Relaxed structures: ScNbAs

In ScNbAs, one Nb atom in 8 was replaced by Mo, Sn or Ta. All runs used one cell of 24 atoms, in which the atoms and the lattice relaxed.

Mo substituting for Nb in ScNbAs (P4/nmm), 1 in 8, relaxed in r2SCAN:
{"group": "I-4m2", "cell": {"a": 7.686, "c": 14.87}, "sites": [["As", "8i", 0, 0.2491, 0.1338], ["As", "8i", 0, 0.2507, 0.6325], ["Mo", "2a", 0, 0, 0], ["Nb", "2b", 0, 0, 0.5], ["Nb", "4f", 0, 0.5, 0.0009], ["Nb", "8g", 0.2463, 0.2463, 0], ["Sc", "8i", 0, 0.2486, 0.82], ["Sc", "8i", 0, 0.2499, 0.3197]]}

Mo substituting for Nb in ScNbAs (P4/nmm), 1 in 8, relaxed in PBEsol:
{"group": "I-4m2", "cell": {"a": 7.628, "c": 14.699}, "sites": [["As", "8i", 0, 0.249, 0.1339], ["As", "8i", 0, 0.2507, 0.6325], ["Mo", "2a", 0, 0, 0], ["Nb", "2b", 0, 0, 0.5], ["Nb", "4f", 0, 0.5, 0.001], ["Nb", "8g", 0.2462, 0.2462, 0], ["Sc", "8i", 0, 0.2487, 0.8204], ["Sc", "8i", 0, 0.2499, 0.3202]]}

Mo substituting for Nb in ScNbAs (P4/nmm), 1 in 8, relaxed in HSE06:
{"group": "I-4m2", "cell": {"a": 7.664, "c": 14.815}, "sites": [["As", "8i", 0, 0.2487, 0.1321], ["As", "8i", 0, 0.2509, 0.631], ["Mo", "2a", 0, 0, 0], ["Nb", "2b", 0, 0, 0.5], ["Nb", "4f", 0, 0.5, 0.0011], ["Nb", "8g", 0.2464, 0.2464, 0], ["Sc", "8i", 0, 0.2488, 0.8192], ["Sc", "8i", 0, 0.2495, 0.319]]}

Sn substituting for Nb in ScNbAs (P4/nmm), 1 in 8, relaxed in r2SCAN:
{"group": "I-4m2", "cell": {"a": 7.759, "c": 14.924}, "sites": [["As", "8i", 0, 0.252, 0.6321], ["As", "8i", 0, 0.2638, 0.14], ["Nb", "2b", 0, 0, 0.5], ["Nb", "4f", 0, 0.5, 0.0012], ["Nb", "8g", 0.2454, 0.2454, 0], ["Sc", "8i", 0, 0.245, 0.3212], ["Sc", "8i", 0, 0.2497, 0.82], ["Sn", "2a", 0, 0, 0]]}

Sn substituting for Nb in ScNbAs (P4/nmm), 1 in 8, relaxed in PBEsol:
{"group": "I-4m2", "cell": {"a": 7.695, "c": 14.765}, "sites": [["As", "8i", 0, 0.252, 0.6324], ["As", "8i", 0, 0.264, 0.1397], ["Nb", "2b", 0, 0, 0.5], ["Nb", "4f", 0, 0.5, 0.001], ["Nb", "8g", 0.2462, 0.2462, 0], ["Sc", "8i", 0, 0.2449, 0.3214], ["Sc", "8i", 0, 0.2493, 0.8205], ["Sn", "2a", 0, 0, 0]]}

Sn substituting for Nb in ScNbAs (P4/nmm), 1 in 8, relaxed in HSE06:
{"group": "I-4m2", "cell": {"a": 7.735, "c": 14.868}, "sites": [["As", "8i", 0, 0.2521, 0.6302], ["As", "8i", 0, 0.2644, 0.1386], ["Nb", "2b", 0, 0, 0.5], ["Nb", "4f", 0, 0.5, 0.0013], ["Nb", "8g", 0.2445, 0.2445, 0], ["Sc", "8i", 0, 0.2448, 0.3206], ["Sc", "8i", 0, 0.25, 0.8192], ["Sn", "2a", 0, 0, 0]]}

Ta substituting for Nb in ScNbAs (P4/nmm), 1 in 8, relaxed in r2SCAN:
{"group": "I-4m2", "cell": {"a": 7.713, "c": 14.894}, "sites": [["As", "8i", 0, 0.2493, 0.1326], ["As", "8i", 0, 0.2499, 0.6329], ["Nb", "2b", 0, 0, 0.5], ["Nb", "4f", 0, 0.5, 0.5001], ["Nb", "8g", 0.25, 0.25, 0], ["Sc", "8i", 0, 0.25, 0.8196], ["Sc", "8i", 0, 0.25, 0.3195], ["Ta", "2a", 0, 0, 0]]}

Ta substituting for Nb in ScNbAs (P4/nmm), 1 in 8, relaxed in PBEsol:
{"group": "I-4m2", "cell": {"a": 7.652, "c": 14.731}, "sites": [["As", "8i", 0, 0.2496, 0.1329], ["As", "8i", 0, 0.2499, 0.6331], ["Nb", "2b", 0, 0, 0.5], ["Nb", "4f", 0, 0.5, 0.5001], ["Nb", "8g", 0.2499, 0.2499, 0.5], ["Sc", "8i", 0, 0.25, 0.32], ["Sc", "8i", 0, 0.25, 0.8201], ["Ta", "2a", 0, 0, 0]]}

Ta substituting for Nb in ScNbAs (P4/nmm), 1 in 8, relaxed in HSE06:
{"group": "I-4m2", "cell": {"a": 7.687, "c": 14.853}, "sites": [["As", "8i", 0, 0.2495, 0.1315], ["As", "8i", 0, 0.2499, 0.6316], ["Nb", "2b", 0, 0, 0.5], ["Nb", "4f", 0, 0.5, 0.5002], ["Nb", "8g", 0.2498, 0.2498, 0.5], ["Sc", "8i", 0, 0.25, 0.8189], ["Sc", "8i", 0, 0.25, 0.3188], ["Ta", "2a", 0, 0, 0]]}
